Hexagonal BeAu2SiC2 from first principles

This crystal was built from BeAg2SiC2 (P-6m2; itself made from LiBC by substitution) by replacing Ag by Au.

Method
The geometry is from rev-vdW-DF2 (VASP, 520 eV cutoff) under symmetry constraints.

Computing times, on virtual CPUs of a shared server
Method | k-points | One run
rev-vdW-DF2 (VASP) | 15×15×5 | 98 s on 1 CPU
r2SCAN+rVV10 (VASP) | 15×15×5 | 3.6 min on 2 CPUs
One run is the wall time to compute the 6-atom cell from scratch, at fixed geometry with those k-points, plus any analysis of its bands, orbitals and charges, which differs between methods.

A machine-learned potential finds that this structure, once disturbed, distorts and gains at least 259 meV per atom. The density of states is a broadened average over interpolated bands, and can be 20% or more from the value at the Fermi level itself. The formation energy's elemental references include diamond-cubic C.

Structure
Hexagonal, P-6m2 (No. 187), with a = 3.059 Å, c = 9.776 Å
Be 1d (1/3, 2/3, 1/2)
C 1b (0, 0, 1/2), 1c (1/3, 2/3, 0)
Si 1a (0, 0, 0)
Au 2i (2/3, 1/3, 0.291)

Properties
Method | Formation energy (eV/atom) | Volume per atom (Å³) | Density of states at E_F (states/eV per atom)
rev-vdW-DF2 | 0.687 | 13.21 | 0.37

It has no band gap in rev-vdW-DF2.

Stability
In rev-vdW-DF2 it is unstable against its elements.